Relaxed structures: NiAuSn2

In NiAuSn2, every Sn atom was replaced by In, Pb or Bi. Each began in the structure of NiAuSn2, and the atoms and the lattice relaxed within its symmetry.

NiAuSn2 (P-3m1), relaxed in OFR2 (VASP):
{"group": "P-3m1", "cell": {"a": 4.102, "c": 5.279}, "sites": [["Au", "1b", 0, 0, 0.5], ["Ni", "1a", 0, 0, 0], ["Sn", "2d", "1/3", "2/3", 0.2113]]}

NiAuSn2 (P-3m1), relaxed in HSE06 (our DFT code):
{"group": "P-3m1", "cell": {"a": 4.092, "c": 5.356}, "sites": [["Au", "1b", 0, 0, 0.5], ["Ni", "1a", 0, 0, 0], ["Sn", "2d", "1/3", "2/3", 0.2106]]}

NiAuIn2 (P-3m1), relaxed in r2SCAN+rVV10 (our DFT code):
{"group": "P-3m1", "cell": {"a": 4.152, "c": 5.186}, "sites": [["Au", "1b", 0, 0, 0.5], ["In", "2d", "1/3", "2/3", 0.2101], ["Ni", "1a", 0, 0, 0]]}

NiAuIn2 (P-3m1), relaxed in OFR2 (VASP):
{"group": "P-3m1", "cell": {"a": 4.155, "c": 5.175}, "sites": [["Au", "1b", 0, 0, 0.5], ["In", "2d", "1/3", "2/3", 0.2104], ["Ni", "1a", 0, 0, 0]]}

NiAuPb2 (P-3m1), relaxed in PBEsol (our DFT code):
{"group": "P-3m1", "cell": {"a": 4.328, "c": 5.265}, "sites": [["Au", "1b", 0, 0, 0.5], ["Ni", "1a", 0, 0, 0], ["Pb", "2d", "1/3", "2/3", 0.2154]]}

NiAuPb2 (P-3m1), relaxed in r2SCAN+rVV10 (our DFT code):
{"group": "P-3m1", "cell": {"a": 4.325, "c": 5.288}, "sites": [["Au", "1b", 0, 0, 0.5], ["Ni", "1a", 0, 0, 0], ["Pb", "2d", "1/3", "2/3", 0.2149]]}

NiAuPb2 (P-3m1), relaxed in OFR2 (VASP):
{"group": "P-3m1", "cell": {"a": 4.327, "c": 5.274}, "sites": [["Au", "1b", 0, 0, 0.5], ["Ni", "1a", 0, 0, 0], ["Pb", "2d", "1/3", "2/3", 0.215]]}

NiAuPb2 (P-3m1), relaxed in HSE06 (our DFT code):
{"group": "P-3m1", "cell": {"a": 4.353, "c": 5.298}, "sites": [["Au", "1b", 0, 0, 0.5], ["Ni", "1a", 0, 0, 0], ["Pb", "2d", "1/3", "2/3", 0.2113]]}

NiAuBi2 (P-3m1), relaxed in LDA (VASP):
{"group": "P-3m1", "cell": {"a": 4.312, "c": 5.335}, "sites": [["Au", "1b", 0, 0, 0.5], ["Bi", "2d", "1/3", "2/3", 0.2139], ["Ni", "1a", 0, 0, 0]]}

NiAuBi2 (P-3m1), relaxed in OFR2 (VASP):
{"group": "P-3m1", "cell": {"a": 4.333, "c": 5.404}, "sites": [["Au", "1b", 0, 0, 0.5], ["Bi", "2d", "1/3", "2/3", 0.212], ["Ni", "1a", 0, 0, 0]]}

NiAuBi2 (P-3m1), relaxed in HSE06 (our DFT code):
{"group": "P-3m1", "cell": {"a": 4.329, "c": 5.487}, "sites": [["Au", "1b", 0, 0, 0.5], ["Bi", "2d", "1/3", "2/3", 0.2094], ["Ni", "1a", 0, 0, 0]]}

NiAuBi2 (P-3m1), held on the lattice of NiAuSn2, relaxed in r2SCAN (our DFT code):
{"group": "P-3m1", "cell": {"a": 4.122, "c": 5.309}, "sites": [["Au", "1b", 0, 0, 0.5], ["Bi", "2d", "1/3", "2/3", 0.2139], ["Ni", "1a", 0, 0, 0]]}

NiAuBi2 (P-3m1), held on the lattice of NiAuSn2, relaxed in PBEsol (our DFT code):
{"group": "P-3m1", "cell": {"a": 4.104, "c": 5.271}, "sites": [["Au", "1b", 0, 0, 0.5], ["Bi", "2d", "1/3", "2/3", 0.2152], ["Ni", "1a", 0, 0, 0]]}

NiAuBi2 (P-3m1), held on the lattice of NiAuSn2, relaxed in r2SCAN+rVV10 (our DFT code):
{"group": "P-3m1", "cell": {"a": 4.104, "c": 5.284}, "sites": [["Au", "1b", 0, 0, 0.5], ["Bi", "2d", "1/3", "2/3", 0.2142], ["Ni", "1a", 0, 0, 0]]}

NiAuBi2 (P-3m1), held on the lattice of NiAuSn2, relaxed in OFR2 (VASP):
{"group": "P-3m1", "cell": {"a": 4.103, "c": 5.279}, "sites": [["Au", "1b", 0, 0, 0.5], ["Bi", "2d", "1/3", "2/3", 0.2147], ["Ni", "1a", 0, 0, 0]]}

NiAuBi2 (P-3m1), held on the lattice of NiAuSn2, relaxed in HSE06 (our DFT code):
{"group": "P-3m1", "cell": {"a": 4.092, "c": 5.355}, "sites": [["Au", "1b", 0, 0, 0.5], ["Bi", "2d", "1/3", "2/3", 0.2124], ["Ni", "1a", 0, 0, 0]]}
